Crystal record: Mg2HgZn2Te5 (R3m)

The starting structure is that of ZnTe (F-43m), with 1/5 of the Zn replaced by Hg and 2/5 of the Zn replaced by Mg in one ordered arrangement.

VASP relaxed the cell in PBE, with PBE PAW potentials (Mg, Zn, Te, Hg), a 450 eV cutoff, Gaussian smearing of 0.02 eV. A copy was also relaxed with the machine-learned potential PET-OMat-S.

Computing times, on virtual CPUs of a shared server
Method | k-points | One run
PBE (VASP) | 7×7×7 | 6.7 min on 1 CPU
PET-OMat-S | n/a | under 1 s on 1 CPU
One run is the wall time to compute the 10-atom cell from scratch, at fixed geometry with those k-points, plus any analysis of its bands, orbitals and charges, which differs between methods.

Spin-orbit coupling is left out of the properties listed below, though the crystal holds Hg and Te.

The crystal is trigonal (R3m). Its primitive cell in fractional coordinates:
a, b, c = 4.524, 4.524, 18.753 Å; α, β, γ = 90°, 96.93°, 60°
Mg 0.0036 0.4982 0.5055
Mg 0.5995 0.7003 0.8992
Zn 0.3979 0.301 0.0969
Zn 0.8016 0.0992 0.7024
Te 0.0938 0.9531 0.1406
Te 0.9026 0.5487 0.3538
Te 0.7054 0.1473 0.558
Te 0.4982 0.7509 0.7472
Te 0.3014 0.3493 0.9521
Hg 0.1961 0.9019 0.2942

Mg has 4 Te at 2.79 to 2.82 Å; Zn has 4 Te at 2.68 to 2.74 Å; Hg has 4 Te at 2.84 to 2.85 Å.

Property | Method and value
Band gap (eV) | PBE gives 0.51
Formation energy (eV/atom) | PBE gives −0.548, PET-OMat-S gives −0.554
Volume per atom (Å³) | PBE gives 32.92, PET-OMat-S gives 32.98
Bulk modulus (GPa) | PET-OMat-S gives 36
Harmonic-mean electron mass (m_e) | PBE gives 0.068
Harmonic-mean hole mass (m_e) | PBE gives 0.19

In PBE the gap is direct; the valence edge is mainly Te p; the conduction edge is mainly Te s and Zn s. Local-orbital PBEsol+D3(BJ) in the program SIESTA disagrees on the formation energy, giving −0.353 eV/atom.

At 0 K, PBE finds no imaginary vibration at the zone centre.